Relaxed structures: InGa3Se3S

Shear strain was applied to InGa3Se3S between [11-20] and [0001]. The strain is the decrease of the right angle between them, in hundredths of a radian. Indices refer to the conventional cell of the ordered crystal (P3m1). Only the atoms relaxed in the strained cells.

InGa3Se3S (P3m1), +1.5% shear strain between [11-20] and [0001], relaxed in PBE+D3(BJ) (GPAW):
8
Lattice="1.8961 0.0142 3.2841 1.8961 0.0142 -3.2841 0.12 15.9657 0" pbc="T T T"
Se 1.97 5.657 -1.091
Se 1.95 10.464 -1.092
In 3.786 1.173 -0.003
Ga 0.12 14.495 -0.003
Se 1.88 2.571 1.092
Ga 1.962 6.836 1.098
Ga 1.958 9.287 1.098
S 2.022 13.494 1.092

InGa3Se3S (P3m1), +3% shear strain between [11-20] and [0001], relaxed in PBE+D3(BJ) (GPAW):
8
Lattice="1.8961 0.0284 3.2841 1.8961 0.0284 -3.2841 0.2399 15.9657 0" pbc="T T T"
Se 2.046 5.672 -1.081
Se 2.005 10.477 -1.082
In 3.777 1.201 -0.013
Ga 0.24 14.495 -0.013
Se 1.863 2.584 1.082
Ga 2.03 6.851 1.108
Ga 2.021 9.301 1.107
S 2.148 13.509 1.082

InGa3Se3S (P3m1), +4.5% shear strain between [11-20] and [0001], relaxed in PBE+D3(BJ) (GPAW):
8
Lattice="1.8961 0.0426 3.2841 1.8961 0.0426 -3.2841 0.3599 15.9657 0" pbc="T T T"
Se 2.123 5.689 -1.052
Se 2.055 10.49 -1.054
In 3.768 1.228 -0.043
Ga 0.363 14.495 -0.041
Se 1.844 2.596 1.052
Ga 2.098 6.866 1.137
Ga 2.08 9.315 1.136
S 2.278 13.524 1.054
